Relaxed structures: Ru2GeSi

Films of Ru2GeSi were cut with (001) or (100) faces. Each has the bulk's composition, and bare surfaces. The in-plane lattice was held at the bulk's, and all atoms relaxed.

The (100) surface of Ru2GeSi (P21), 9.5 Å film, relaxed in PBEsol (VASP):
16
Lattice="4.7629 0 0 0 4.7702 0 0 0 21.2461" pbc="T T F"
Ge 2.008 2.012 6.593
Ru 2.815 4.412 6.783
Si 0.408 4.398 7.45
Ru 4.292 1.905 7.637
Ru 1.83 3.005 8.915
Si 2.786 0.536 8.984
Ge 4.329 2.924 9.854
Ru 0.584 0.636 9.997
Ru 2.966 4.371 11.249
Ge 1.947 2.083 11.392
Ru 4.211 2.002 12.331
Si 0.405 4.471 12.262
Ru 1.91 3.102 13.609
Si 2.79 0.609 13.796
Ru 0.433 0.595 14.463
Ge 4.39 2.995 14.653
